Relaxed structures: GaAs

One point defect at a time was put into GaAs: Ga vacancy; O interstitial. The perfect cell has 36 atoms. Its lattice was held, and the atoms relaxed.

GaAs (P3m1), relaxed in PBEsol (Quantum ESPRESSO):
{"group": "P3m1", "cell": {"a": 3.994, "c": 6.582}, "sites": [["As", "1b", "1/3", "2/3", 0.8749], ["As", "1c", "2/3", "1/3", 0.3751], ["Ga", "1b", "1/3", "2/3", 0.501], ["Ga", "1c", "2/3", "1/3", 0.001]]}

A neutral Ga vacancy in GaAs (P3m1), 36-atom cell, spin-polarized, relaxed in PBEsol (Quantum ESPRESSO):
{"group": "R3m", "cell": {"a": 11.982, "c": 19.745}, "sites": [["As", "3a", 0, 0, 0.3479], ["As", "3a", 0, 0, 0.6805], ["As", "3a", 0, 0, 0.9967], ["As", "9b", 0.2037, 0.1018, 0.8498], ["As", "9b", 0.2215, 0.1107, 0.1803], ["As", "9b", 0.2222, 0.4444, 0.1805], ["As", "18c", 0.002, 0.3342, 0.6812], ["Ga", "3a", 0, 0, 0.2238], ["Ga", "3a", 0, 0, 0.556], ["Ga", "9b", 0.2101, 0.105, 0.0546], ["Ga", "9b", 0.2218, 0.4437, 0.0557], ["Ga", "9b", 0.2222, 0.1111, 0.7255], ["Ga", "18c", 0.0051, 0.338, 0.5559]]}

A neutral O interstitial in GaAs (P3m1), 36-atom cell, relaxed in PBEsol (Quantum ESPRESSO):
37
Lattice="0 6.918 6.5816 -5.9911 3.459 -6.5816 -5.9911 -3.459 6.5816" pbc="T T T"
As -7.997 2.255 -4.197
As -4.01 2.319 -4.157
O -7.368 4.968 -2.022
As -9.985 1.105 -0.92
As -2.014 1.143 -0.885
As -4.078 4.623 -0.865
As -6.024 7.992 -0.865
As -6.012 1.157 -0.834
As -7.993 4.608 -0.386
Ga -4.014 2.323 -0.06
Ga -8.032 2.212 0.031
Ga -5.95 5.788 0.206
As -11.924 2.34 2.221
As -6.01 -1.164 2.418
As -4.044 2.325 2.385
As -1.994 5.745 2.424
As -8.027 2.29 2.478
As -10.018 5.74 2.477
As -5.947 5.791 2.616
Ga -1.969 1.17 2.868
Ga -6.011 1.149 3.221
Ga -10.057 1.165 3.255
Ga -7.992 4.61 3.291
Ga -3.954 4.588 3.309
Ga -5.993 8.119 3.309
As -6.033 1.177 5.661
As -8.022 4.592 5.748
As -4.001 4.591 5.748
Ga -5.961 -1.136 6.394
Ga -8.044 2.27 6.537
Ga -10.045 5.734 6.537
Ga -1.993 5.739 6.521
Ga -6.011 5.754 6.538
Ga -4.097 2.315 6.612
Ga -6.016 1.085 9.836
Ga -8.013 4.598 9.822
Ga -4.007 4.597 9.803
